Relaxed structures: Mg6Pt5Ag

The outermost plane of Mg on both faces of a (001) film of Mg6Pt5Ag was replaced by Zn, Cd or In. The film has 24 atoms in its cell. They relaxed, at the in-plane lattice that an earlier step gave it.

A (001) film of Mg6Pt5Ag, about 14 Å thick ({101} on the underlying tetragonal axes), relaxed in PBEsol:
24
Lattice="4.6497 0 0 0 5.9011 0 0 0 24.5197" pbc="T T F"
Mg 3.452 1.453 6.385
Mg 3.452 4.448 6.385
Pt 1.137 0 6.71
Pt 1.108 2.951 6.719
Pt 3.212 0 8.813
Ag 3.224 2.951 8.779
Mg 0.861 1.442 8.873
Mg 0.861 4.459 8.873
Pt 0.508 0 11.128
Mg 2.833 1.46 11.132
Pt 0.513 2.951 11.115
Mg 2.833 4.441 11.132
Pt 2.416 0 13.392
Mg 0.092 1.46 13.388
Pt 2.412 2.951 13.404
Mg 0.092 4.441 13.388
Mg 2.063 1.442 15.647
Mg 2.063 4.459 15.647
Pt 4.362 0 15.706
Ag 4.351 2.951 15.741
Pt 1.787 0 17.809
Pt 1.816 2.951 17.801
Mg 4.122 1.453 18.135
Mg 4.122 4.448 18.135

A (001) film of Mg6Pt5Ag, about 14 Å thick ({101} on the underlying tetragonal axes), with Zn for the outermost Mg, relaxed in PBEsol:
24
Lattice="4.6497 0 0 0 5.9011 0 0 0 24.7512" pbc="T T F"
Zn 3.676 1.431 6.693
Zn 3.676 4.47 6.693
Pt 1.373 0 6.845
Pt 1.239 2.951 6.848
Ag 3.261 2.951 8.904
Pt 3.266 0 8.958
Mg 0.903 1.444 8.99
Mg 0.903 4.457 8.99
Pt 0.513 0 11.244
Pt 0.52 2.951 11.231
Mg 2.839 1.461 11.253
Mg 2.839 4.44 11.253
Pt 2.411 0 13.508
Mg 0.085 1.461 13.498
Pt 2.404 2.951 13.52
Mg 0.085 4.44 13.498
Pt 4.308 0 15.793
Mg 2.021 1.444 15.761
Ag 4.313 2.951 15.847
Mg 2.021 4.457 15.761
Pt 1.551 0 17.906
Pt 1.685 2.951 17.903
Zn 3.898 1.431 18.058
Zn 3.898 4.47 18.058

A (001) film of Mg6Pt5Ag, about 14 Å thick ({101} on the underlying tetragonal axes), with Cd for the outermost Mg, relaxed in PBEsol:
24
Lattice="4.6497 0 0 0 5.9011 0 0 0 24.7512" pbc="T T F"
Cd 3.704 1.466 6.411
Cd 3.704 4.435 6.411
Pt 1.386 0 6.827
Pt 1.354 2.951 6.825
Ag 3.27 2.951 8.929
Pt 3.258 0 8.987
Mg 0.906 1.442 8.973
Mg 0.906 4.459 8.973
Pt 0.512 0 11.235
Pt 0.518 2.951 11.221
Mg 2.832 1.458 11.261
Mg 2.832 4.443 11.261
Pt 2.412 0 13.516
Mg 0.093 1.458 13.491
Pt 2.407 2.951 13.531
Mg 0.093 4.443 13.491
Pt 4.316 0 15.764
Mg 2.018 1.442 15.779
Ag 4.304 2.951 15.822
Mg 2.018 4.459 15.779
Pt 1.538 0 17.924
Pt 1.571 2.951 17.927
Cd 3.87 1.466 18.34
Cd 3.87 4.435 18.34

A (001) film of Mg6Pt5Ag, about 14 Å thick ({101} on the underlying tetragonal axes), with In for the outermost Mg, relaxed in PBEsol:
24
Lattice="4.6497 0 0 0 5.9011 0 0 0 24.7512" pbc="T T F"
In 3.56 1.468 6.37
In 3.56 4.433 6.37
Pt 1.242 0 6.728
Pt 1.226 2.951 6.731
Mg 0.901 1.439 8.936
Mg 0.901 4.462 8.936
Pt 3.24 0 8.985
Ag 3.239 2.951 8.962
Pt 0.473 0 11.191
Pt 0.484 2.951 11.182
Mg 2.783 1.456 11.296
Mg 2.783 4.445 11.296
Mg 0.142 1.456 13.456
Mg 0.142 4.445 13.456
Pt 2.452 0 13.561
Pt 2.44 2.951 13.57
Pt 4.335 0 15.766
Mg 2.024 1.439 15.815
Ag 4.335 2.951 15.79
Mg 2.024 4.462 15.815
Pt 1.683 0 18.023
Pt 1.699 2.951 18.02
In 4.014 1.468 18.382
In 4.014 4.433 18.382
